Triclinic Sr6Mn2Mo3O18 from first principles

The starting structure is that of Ba6Lu2W3O18 (R-3m), with Lu replaced by Mn, W replaced by Mo, and Ba replaced by Sr.

Method
VASP relaxed the atoms and the lattice in PBE+U, with PBE PAW potentials (O, Mn_pv, Sr_sv, Mo_pv), a 520 eV cutoff, Gaussian smearing of 0.05 eV, U = 3.9 eV on Mn d, U = 4.38 eV on Mo d and 5×5×5 k-points along the computed cell's own vectors. The spins are collinear and spin–orbit coupling is left out, so no moment has an orbital part. An atom's moment is the part within a sphere round it, so the atoms' moments needn't add up to the cell's. In a test, such moments on V to Ni lay typically 0.2 to 0.4 μB from measured ordered moments. In a test, a search of spin orders like the one below ended with antiparallel spins for three in four known antiferromagnets, and with parallel ones for seven in eight ferromagnets.

Computing times, on virtual CPUs of a shared server
Method | k-points | Work | Runs | Total CPU time
PBE+U (VASP) | 5×5×5 | 1 cell of 29 atoms, relaxed | 29 | 70 h
A total includes any relaxation, mostly from another method's geometry, and further runs for band edges, spin states, other properties or references, whose cells and meshes can differ.

The PBE+U formation energy is against the pure elements, each relaxed by the same method but with no U on Mn or Mo. It includes the fitted corrections of Wang et al. (2021) that the Materials Project uses: −0.687 eV for each O, −1.668 eV for each Mn and −3.202 eV for each Mo. In a test on known compounds, such values lay typically 0.05 eV per atom from measured enthalpies, and over 0.18 in one case of ten. It doesn't show whether the crystal is stable against other compounds.

Results
Property | Method and value
Net spin moment of the 29-atom cell | PBE+U gives 8.00 μB
Formation energy | PBE+U gives −2.682 eV/atom
Volume | PBE+U gives 12.99 Å³ per atom

In PBE+U the state given has parallel spins, and a gap at the computed k-points. Its spins started with sizes of 5 μB on Mn and 1 μB on Mo. The crystal was first relaxed from a start with parallel spins, and one other pattern of signs was then tried at that geometry. The first state was taken further. The other had antiparallel spins that cancel, and lay 137 meV per atom of Mn above it. An order that wasn't tried may lie lower. While the symmetry was kept, the lowest of these states had partly filled d levels and no gap. So it was relaxed again with no symmetry, which lets the d orbitals fill otherwise. That lowered it by 27 meV per atom, and gave the structure and values here. The orders weren't compared again. Any distortions of under 0.02 Å were then averaged out. The crystal started in the space group R-3m and ended in P1. That change may belong to this one state at 0 K, and need not be seen in a sample.

Structure
The crystal is triclinic (P1). Its 29-atom cell in JSON:
{"lattice_angstrom": [[-5.6865, 0.0215, 0.0196], [2.8619, -4.86, -0.0457], [2.7893, 1.7067, 13.6641]], "species": ["O", "O", "O", "O", "O", "O", "O", "O", "O", "O", "O", "O", "O", "O", "O", "O", "O", "O", "Mn", "Mn", "Sr", "Sr", "Sr", "Sr", "Sr", "Sr", "Mo", "Mo", "Mo"], "fractional": [[0.1712, 0.3508, 0.0874], [0.2188, 0.9, 0.0722], [0.6991, 0.8196, 0.0777], [0.2274, 0.1793, 0.9162], [0.7876, 0.662, 0.9105], [0.7314, 0.1317, 0.9287], [0.3143, 0.9084, 0.7581], [0.3967, 0.4365, 0.7363], [0.8992, 0.3905, 0.7555], [0.1751, 0.6317, 0.2493], [0.7134, 0.0798, 0.2462], [0.8672, 0.6461, 0.5935], [0.9434, 0.2035, 0.5847], [0.3974, 0.7451, 0.593], [0.6175, 0.2566, 0.4101], [0.1472, 0.3508, 0.405], [0.0567, 0.7906, 0.4123], [0.6477, 0.5212, 0.2487], [0.5573, 0.2804, 0.8274], [0.4462, 0.7216, 0.1716], [0.7274, 0.3664, 0.093], [0.2727, 0.6517, 0.9119], [0.3752, 0.1853, 0.5654], [0.6206, 0.8096, 0.4357], [0.171, 0.0846, 0.2593], [0.8363, 0.9113, 0.7393], [0.8925, 0.4457, 0.3444], [0.1088, 0.5441, 0.6557], [0.9854, 0.0077, 0.9985]]}

Spin moments in μB, in the same order of atoms:
PBE+U: −0.01 0.02 −0.01 0.02 −0.01 −0.01 −0.01 −0.01 0.03 −0.01 −0.01 0.00 0.00 0.00 0.00 0.01 0.00 0.03 3.82 3.81 0.00 0.00 0.00 0.00 0.00 0.00 0.03 0.04 0.06